Relaxed structures: ZrSiO4

Biaxial strain was applied to ZrSiO4 in the (100) plane. Positive strain is tensile. The atoms and the rest of the lattice relaxed, so that the only stress is the imposed one.

ZrSiO4 (I41/a), -2% biaxial strain in the (100) plane, relaxed in PBEsol (VASP):
{"group": "C2/c", "cell": {"a": 6.658, "b": 10.254, "c": 4.644, "beta": 133.64}, "sites": [["O", "8f", 0.1568, 0.2954, 0.6465], ["O", "8f", 0.242, 0.0454, 0.8314], ["Si", "4e", 0, 0.3776, 0.75], ["Zr", "4e", 0, 0.1261, 0.25]]}

ZrSiO4 (I41/a), -1% biaxial strain in the (100) plane, relaxed in PBEsol (VASP):
{"group": "C2/c", "cell": {"a": 6.681, "b": 10.359, "c": 4.692, "beta": 134.34}, "sites": [["O", "8f", 0.1579, 0.2959, 0.6479], ["O", "8f", 0.2412, 0.0459, 0.8315], ["Si", "4e", 0, 0.3762, 0.75], ["Zr", "4e", 0, 0.1256, 0.25]]}

ZrSiO4 (I41/a), +1% biaxial strain in the (100) plane, relaxed in PBEsol (VASP):
{"group": "C2/c", "cell": {"a": 6.695, "b": 10.568, "c": 4.7, "beta": 134.36}, "sites": [["O", "8f", 0.1587, 0.203, 0.6484], ["O", "8f", 0.241, 0.4528, 0.8306], ["Si", "4e", 0, 0.124, 0.75], ["Zr", "4e", 0, 0.3744, 0.25]]}

ZrSiO4 (I41/a), +2% biaxial strain in the (100) plane, relaxed in PBEsol (VASP):
{"group": "C2/c", "cell": {"a": 6.692, "b": 10.673, "c": 4.662, "beta": 133.75}, "sites": [["O", "8f", 0.1585, 0.2024, 0.6475], ["O", "8f", 0.2416, 0.4519, 0.8299], ["Si", "4e", 0, 0.1232, 0.75], ["Zr", "4e", 0, 0.3737, 0.25]]}

ZrSiO4 (I41/a), +2% biaxial strain in the (100) plane, other dimensions held, relaxed in PBEsol (VASP):
{"group": "C2/c", "cell": {"a": 6.769, "b": 10.673, "c": 4.739, "beta": 134.43}, "sites": [["O", "8f", 0.1587, 0.2981, 0.1691], ["O", "8f", 0.2409, 0.0484, 0.1514], ["Si", "4e", 0, 0.3757, 0.75], ["Zr", "4e", 0, 0.1258, 0.25]]}
